Relaxed structures: MgZnTe2

The amount of Ag in MgZnTe2 was varied, by putting it in place of one Mg atom (site 1 of 2) in cells of 32 and 16 atoms. In each cell the atoms and the lattice relaxed.

MgZnTe2 (Cm), relaxed in PBE (VASP):
{"group": "Cm", "cell": {"a": 14.863, "b": 4.473, "c": 7.804, "beta": 99.82}, "sites": [["Mg", "2a", 0.1237, 0, 0.3716], ["Mg", "2a", 0.3774, 0.5, 0.629], ["Te", "2a", 0.0559, 0.5, 0.175], ["Te", "2a", 0.0692, 0, 0.7001], ["Te", "2a", 0.3097, 0.5, 0.9457], ["Te", "2a", 0.3152, 0, 0.4281], ["Zn", "2a", 0.1263, 0.5, 0.8803], ["Zn", "2a", 0.3726, 0, 0.1202]]}

Ag substituting for Mg (site 1 of 2) in MgZnTe2 (Cm), 12.5% Ag, relaxed in PBE (VASP):
32
Lattice="-7.418 -6.6894 -0.0232 -6.0907 2.2271 -7.7196 8.7332 -2.2191 -7.6662" pbc="T T T"
Zn 0.605 -2.204 -14.462
Te 1.237 0.001 -13.097
Ag -3.447 -6.683 -12.565
Mg -3.448 -2.253 -12.54
Te -2.795 -4.474 -10.999
Te 4.622 -2.2 -10.968
Te -2.772 -0.001 -11.006
Mg -0.044 -4.449 -10.552
Mg 0.009 -0.001 -10.574
Te -6.688 -4.458 -9.063
Te 0.72 -6.678 -9.036
Te 0.729 -2.225 -9.033
Zn -4.028 -4.448 -8.651
Zn 3.385 -2.238 -8.626
Zn -4.027 0.024 -8.631
Te -3.353 -6.685 -7.295
Te -10.774 -4.456 -7.304
Te 4.063 -4.466 -7.263
Te -3.345 -2.217 -7.285
Zn -0.716 -6.709 -6.767
Zn -8.15 -4.454 -6.807
Zn -0.713 -2.222 -6.774
Te -0.11 -4.46 -5.392
Te -7.529 -2.228 -5.416
Te -0.109 0.009 -5.387
Mg -4.772 -6.688 -4.859
Mg -4.778 -2.195 -4.846
Te -4.112 -4.451 -3.314
Mg -1.343 -4.453 -2.863
Mg -1.361 0.001 -2.857
Te -0.588 -2.227 -1.343
Zn -5.362 -4.481 -0.944

Ag substituting for Mg (site 1 of 2) in MgZnTe2 (Cm), 25% Ag, relaxed in PBE (VASP):
16
Lattice="-7.4518 2.2093 -0.05 0.0047 8.8529 -0.0017 1.3014 -4.4242 -7.6604" pbc="T T T"
Te -3.386 -2.214 -7.262
Te -3.379 2.214 -7.277
Zn -0.759 -2.237 -6.754
Zn -0.742 2.237 -6.746
Te -0.133 -0.001 -5.376
Te -0.087 4.43 -5.375
Mg -4.836 2.211 -4.861
Ag -4.811 6.635 -4.87
Te -4.129 -0.007 -3.306
Te -4.12 4.433 -3.31
Mg -1.373 0.003 -2.855
Mg -1.353 4.426 -2.874
Te -0.582 2.215 -1.337
Te -0.592 6.64 -1.34
Zn -5.385 4.416 -0.964
Zn -5.399 8.856 -0.969
